Crystal record: Cs4CrS4 (I-42m)

This crystal was derived from Cs4CrTe4 (I-42m) by replacing Te by S.

We optimised the atoms and lattice with plane-wave PBEsol in VASP, keeping the symmetry. We then ran the hybrid HSE06 (VASP) on the result. For comparison we relaxed it with the machine-learned potential MACE-MPA-0+D3(BJ).

Computing times, on virtual CPUs of a shared Intel Xeon server
Method | k-points | One run
PBEsol (VASP) | 5×5×5 | not given
MGGAC (VASP) | 5×5×5 | not given
MS2 (GPAW) | 5×5×5 | 21 min on 8 CPUs
HSE06 (VASP) | 3×3×3 | not given
MACE-MPA-0+D3(BJ) | n/a | under 1 s on 1 CPU
One run is the wall time to compute the 9-atom cell from scratch, at fixed geometry with those k-points, plus any analysis of its bands, orbitals and charges, which differs between methods.

The formation energy's elemental references include the S8 molecule. The spins were started parallel, and another order may lie lower.

Tetragonal, I-42m (No. 121), with a = 6.863 Å, c = 13.475 Å
Cr 2a (0, 0, 0)
S 8i (0.318, 0.318, 0.4042)
Cs 8i (0.305, 0.305, 0.1437)

Property | PBEsol | HSE06 | MACE-MPA-0+D3(BJ)
Band gap (eV) | 0.64 | 2.34 | n/a
Formation energy (eV/atom) | −1.023 | n/a | −1.098
Spin moment per atom (μB) | 0.22 | 0.22 | n/a
Volume per atom (Å³) | 35.26 | n/a | 36.28

In PBEsol the valence edge is mainly Cr d and S p; the conduction edge is mainly Cr d. PBEsol+DMFT in the program w2dynamics has no result, as its self-consistent loop didn't settle.

At 0 K, MACE-MPA-0+D3(BJ) finds no imaginary vibration in a supercell of 72 atoms.